Relaxed structures: SrCl2

Biaxial strain was applied to SrCl2 in the (001) plane. Positive strain is tensile. The atoms and the rest of the lattice relaxed, so that the only stress is the imposed one.

SrCl2 (Fm-3m), relaxed in PBE+D3(BJ) (ABINIT):
{"group": "Fm-3m", "cell": {"a": 6.953}, "sites": [["Cl", "8c", 0.25, 0.25, 0.25], ["Sr", "4a", 0, 0, 0]]}

SrCl2 (Fm-3m), relaxed in LAK (VASP):
{"group": "Fm-3m", "cell": {"a": 7.011}, "sites": [["Cl", "8c", 0.25, 0.25, 0.25], ["Sr", "4a", 0, 0, 0]]}

SrCl2 (Fm-3m), +1% biaxial strain in the (001) plane, relaxed in PBEsol (GPAW):
{"group": "I4/mmm", "cell": {"a": 4.929, "c": 6.863}, "sites": [["Cl", "4d", 0, 0.5, 0.25], ["Sr", "2a", 0, 0, 0]]}

SrCl2 (Fm-3m), +1% biaxial strain in the (001) plane, relaxed in PBE+D3(BJ) (ABINIT):
{"group": "I4/mmm", "cell": {"a": 4.966, "c": 6.917}, "sites": [["Cl", "4d", 0, 0.5, 0.25], ["Sr", "2a", 0, 0, 0]]}

SrCl2 (Fm-3m), +1% biaxial strain in the (001) plane, relaxed in LAK (VASP):
{"group": "I4/mmm", "cell": {"a": 5.007, "c": 6.972}, "sites": [["Cl", "4d", 0, 0.5, 0.25], ["Sr", "2a", 0, 0, 0]]}

SrCl2 (Fm-3m), +1% biaxial strain in the (001) plane, relaxed in LDA (SIESTA):
{"group": "I4/mmm", "cell": {"a": 4.872, "c": 6.777}, "sites": [["Cl", "4d", 0, 0.5, 0.25], ["Sr", "2a", 0, 0, 0]]}

SrCl2 (Fm-3m), +2% biaxial strain in the (001) plane, relaxed in PBEsol (GPAW):
{"group": "I4/mmm", "cell": {"a": 4.978, "c": 6.827}, "sites": [["Cl", "4d", 0, 0.5, 0.25], ["Sr", "2a", 0, 0, 0]]}

SrCl2 (Fm-3m), +2% biaxial strain in the (001) plane, relaxed in PBE+D3(BJ) (ABINIT):
{"group": "I4/mmm", "cell": {"a": 5.015, "c": 6.884}, "sites": [["Cl", "4d", 0, 0.5, 0.25], ["Sr", "2a", 0, 0, 0]]}

SrCl2 (Fm-3m), +2% biaxial strain in the (001) plane, relaxed in LAK (VASP):
{"group": "I4/mmm", "cell": {"a": 5.057, "c": 6.936}, "sites": [["Cl", "4d", 0, 0.5, 0.25], ["Sr", "2a", 0, 0, 0]]}

SrCl2 (Fm-3m), +2% biaxial strain in the (001) plane, relaxed in LDA (SIESTA):
{"group": "I4/mmm", "cell": {"a": 4.92, "c": 6.734}, "sites": [["Cl", "4d", 0, 0.5, 0.25], ["Sr", "2a", 0, 0, 0]]}

SrCl2 (Fm-3m), +3% biaxial strain in the (001) plane, relaxed in PBEsol (GPAW):
{"group": "I4/mmm", "cell": {"a": 5.027, "c": 6.794}, "sites": [["Cl", "4d", 0, 0.5, 0.25], ["Sr", "2a", 0, 0, 0]]}

SrCl2 (Fm-3m), +3% biaxial strain in the (001) plane, relaxed in PBE+D3(BJ) (ABINIT):
{"group": "I4/mmm", "cell": {"a": 5.064, "c": 6.853}, "sites": [["Cl", "4d", 0, 0.5, 0.25], ["Sr", "2a", 0, 0, 0]]}

SrCl2 (Fm-3m), +3% biaxial strain in the (001) plane, relaxed in LAK (VASP):
{"group": "I4/mmm", "cell": {"a": 5.106, "c": 6.902}, "sites": [["Cl", "4d", 0, 0.5, 0.25], ["Sr", "2a", 0, 0, 0]]}

SrCl2 (Fm-3m), +3% biaxial strain in the (001) plane, relaxed in LDA (SIESTA):
{"group": "I4/mmm", "cell": {"a": 4.968, "c": 6.696}, "sites": [["Cl", "4d", 0, 0.5, 0.25], ["Sr", "2a", 0, 0, 0]]}

SrCl2 (Fm-3m), +3% biaxial strain in the (001) plane, other dimensions held, relaxed in PBEsol (GPAW):
{"group": "I4/mmm", "cell": {"a": 5.027, "c": 6.902}, "sites": [["Cl", "4d", 0, 0.5, 0.25], ["Sr", "2a", 0, 0, 0]]}

SrCl2 (Fm-3m), +3% biaxial strain in the (001) plane, other dimensions held, relaxed in PBE+D3(BJ) (ABINIT):
{"group": "I4/mmm", "cell": {"a": 5.064, "c": 6.953}, "sites": [["Cl", "4d", 0, 0.5, 0.25], ["Sr", "2a", 0, 0, 0]]}

SrCl2 (Fm-3m), +3% biaxial strain in the (001) plane, other dimensions held, relaxed in LAK (VASP):
{"group": "I4/mmm", "cell": {"a": 5.106, "c": 7.011}, "sites": [["Cl", "4d", 0, 0.5, 0.25], ["Sr", "2a", 0, 0, 0]]}

SrCl2 (Fm-3m), +3% biaxial strain in the (001) plane, other dimensions held, relaxed in LDA (SIESTA):
{"group": "I4/mmm", "cell": {"a": 4.968, "c": 6.822}, "sites": [["Cl", "4d", 0, 0.5, 0.25], ["Sr", "2a", 0, 0, 0]]}
